Relaxed structures: Au3In2Sn

In Au3In2Sn, every In atom was replaced by Cu or Ag. Each began in the structure of Au3In2Sn, and the atoms and the lattice relaxed within its symmetry.

Au3In2Sn (R32), relaxed in PBEsol (our DFT code):
{"group": "R32", "cell": {"a": 6.332, "c": 11.37}, "sites": [["Au", "9e", 0, 0.7349, 0.5], ["In", "6c", 0, 0, 0.2944], ["Sn", "3a", 0, 0, 0]]}

Au3In2Sn (R32), relaxed in optB86b-vdW (VASP):
{"group": "R32", "cell": {"a": 6.359, "c": 11.596}, "sites": [["Au", "9e", 0, 0.7325, 0.5], ["In", "6c", 0, 0, 0.2959], ["Sn", "3a", 0, 0, 0]]}

Au3In2Sn (R32), relaxed in TM (VASP) (doubtful: it relaxed to a cell whose proportions differ from the given one's by over 8%):
{"group": "R32", "cell": {"a": 6.146, "c": 11.87}, "sites": [["Au", "9e", 0, 0.7247, 0.5], ["In", "6c", 0, 0, 0.3035], ["Sn", "3a", 0, 0, 0]]}

Au3In2Sn (R32), relaxed in r2SCAN+SOC (our DFT code):
{"group": "R32", "cell": {"a": 6.42, "c": 11.271}, "sites": [["Au", "9e", 0, 0.737, 0.5], ["In", "6c", 0, 0, 0.2924], ["Sn", "3a", 0, 0, 0]]}

Au3In2Sn (R32), relaxed in HSE06 (our DFT code):
{"group": "R32", "cell": {"a": 6.52, "c": 11.131}, "sites": [["Au", "9e", 0, 0.7358, 0.5], ["In", "6c", 0, 0, 0.2932], ["Sn", "3a", 0, 0, 0]]}

Au3In2Sn (R32), relaxed in HSEsol+SOC (our DFT code):
{"group": "R32", "cell": {"a": 6.416, "c": 10.95}, "sites": [["Au", "9e", 0, 0.7376, 0.5], ["In", "6c", 0, 0, 0.2924], ["Sn", "3a", 0, 0, 0]]}

Au3Cu2Sn (R32), unstable to distortion according to a learned potential, relaxed in PBEsol (our DFT code):
{"group": "R32", "cell": {"a": 6.276, "c": 9.386}, "sites": [["Au", "9e", 0, 0.7381, 0.5], ["Cu", "6c", 0, 0, 0.2849], ["Sn", "3a", 0, 0, 0]]}

Au3Cu2Sn (R32), unstable to distortion according to a learned potential, relaxed in optB86b-vdW (VASP):
{"group": "R32", "cell": {"a": 6.306, "c": 9.558}, "sites": [["Au", "9e", 0, 0.7365, 0.5], ["Cu", "6c", 0, 0, 0.2865], ["Sn", "3a", 0, 0, 0]]}

Au3Cu2Sn (R32), unstable to distortion according to a learned potential, relaxed in r2SCAN+SOC (our DFT code):
{"group": "R32", "cell": {"a": 6.33, "c": 9.379}, "sites": [["Au", "9e", 0, 0.7389, 0.5], ["Cu", "6c", 0, 0, 0.2842], ["Sn", "3a", 0, 0, 0]]}

Au3Cu2Sn (R32), unstable to distortion according to a learned potential, relaxed in HSE06 (our DFT code):
{"group": "R32", "cell": {"a": 6.34, "c": 9.552}, "sites": [["Au", "9e", 0, 0.7372, 0.5], ["Cu", "6c", 0, 0, 0.2856], ["Sn", "3a", 0, 0, 0]]}

Au3Cu2Sn (R32), unstable to distortion according to a learned potential, relaxed in HSEsol+SOC (our DFT code):
{"group": "R32", "cell": {"a": 6.218, "c": 9.471}, "sites": [["Au", "9e", 0, 0.7372, 0.5], ["Cu", "6c", 0, 0, 0.2862], ["Sn", "3a", 0, 0, 0]]}

Au3Ag2Sn (R32), relaxed in PBEsol (our DFT code):
{"group": "R32", "cell": {"a": 5.066, "c": 14.337}, "sites": [["Ag", "6c", 0, 0, 0.3305], ["Au", "9e", 0, 0.6727, 0.5], ["Sn", "3a", 0, 0, 0]]}

Au3Ag2Sn (R32), relaxed in optB86b-vdW (VASP):
{"group": "R32", "cell": {"a": 5.116, "c": 14.453}, "sites": [["Ag", "6c", 0, 0, 0.3305], ["Au", "9e", 0, 0.6729, 0.5], ["Sn", "3a", 0, 0, 0]]}

Au3Ag2Sn (R32), relaxed in TM (VASP):
{"group": "R32", "cell": {"a": 5.07, "c": 14.334}, "sites": [["Ag", "6c", 0, 0, 0.3313], ["Au", "9e", 0, 0.6713, 0.5], ["Sn", "3a", 0, 0, 0]]}

Au3Ag2Sn (R32), relaxed in r2SCAN+SOC (our DFT code):
{"group": "R32", "cell": {"a": 5.113, "c": 14.42}, "sites": [["Ag", "6c", 0, 0, 0.3309], ["Au", "9e", 0, 0.6726, 0.5], ["Sn", "3a", 0, 0, 0]]}

Au3Ag2Sn (R32), relaxed in HSE06 (our DFT code):
{"group": "R32", "cell": {"a": 5.116, "c": 14.572}, "sites": [["Ag", "6c", 0, 0, 0.3312], ["Au", "9e", 0, 0.6714, 0.5], ["Sn", "3a", 0, 0, 0]]}

Au3Ag2Sn (R32), relaxed in HSEsol+SOC (our DFT code):
{"group": "R32", "cell": {"a": 5.038, "c": 14.362}, "sites": [["Ag", "6c", 0, 0, 0.331], ["Au", "9e", 0, 0.6713, 0.5], ["Sn", "3a", 0, 0, 0]]}

Au3Ag2Sn (R32), held on the lattice of Au3In2Sn, relaxed in r2SCAN (our DFT code):
{"group": "R32", "cell": {"a": 6.431, "c": 11.326}, "sites": [["Ag", "6c", 0, 0, 0.2988], ["Au", "9e", 0, 0.7329, 0.5], ["Sn", "3a", 0, 0, 0]]}

Au3Ag2Sn (R32), held on the lattice of Au3In2Sn, relaxed in PBEsol (our DFT code):
{"group": "R32", "cell": {"a": 6.332, "c": 11.369}, "sites": [["Ag", "6c", 0, 0, 0.2997], ["Au", "9e", 0, 0.7331, 0.5], ["Sn", "3a", 0, 0, 0]]}

Au3Ag2Sn (R32), held on the lattice of Au3In2Sn, relaxed in optB86b-vdW (VASP):
{"group": "R32", "cell": {"a": 6.357, "c": 11.603}, "sites": [["Ag", "6c", 0, 0, 0.3025], ["Au", "9e", 0, 0.7295, 0.5], ["Sn", "3a", 0, 0, 0]]}

Au3Ag2Sn (R32), held on the lattice of Au3In2Sn, relaxed in TM (VASP) (doubtful: it relaxed to a cell whose proportions differ from the given one's by over 8%):
{"group": "R32", "cell": {"a": 6.151, "c": 11.858}, "sites": [["Ag", "6c", 0, 0, 0.3097], ["Au", "9e", 0, 0.721, 0.5], ["Sn", "3a", 0, 0, 0]]}

Au3Ag2Sn (R32), held on the lattice of Au3In2Sn, relaxed in r2SCAN+SOC (our DFT code):
{"group": "R32", "cell": {"a": 6.42, "c": 11.27}, "sites": [["Ag", "6c", 0, 0, 0.2966], ["Au", "9e", 0, 0.7363, 0.5], ["Sn", "3a", 0, 0, 0]]}

Au3Ag2Sn (R32), held on the lattice of Au3In2Sn, relaxed in HSE06 (our DFT code):
{"group": "R32", "cell": {"a": 6.52, "c": 11.132}, "sites": [["Ag", "6c", 0, 0, 0.2931], ["Au", "9e", 0, 0.7387, 0.5], ["Sn", "3a", 0, 0, 0]]}

Au3Ag2Sn (R32), held on the lattice of Au3In2Sn, relaxed in HSEsol+SOC (our DFT code):
{"group": "R32", "cell": {"a": 6.416, "c": 10.953}, "sites": [["Ag", "6c", 0, 0, 0.2923], ["Au", "9e", 0, 0.7402, 0.5], ["Sn", "3a", 0, 0, 0]]}
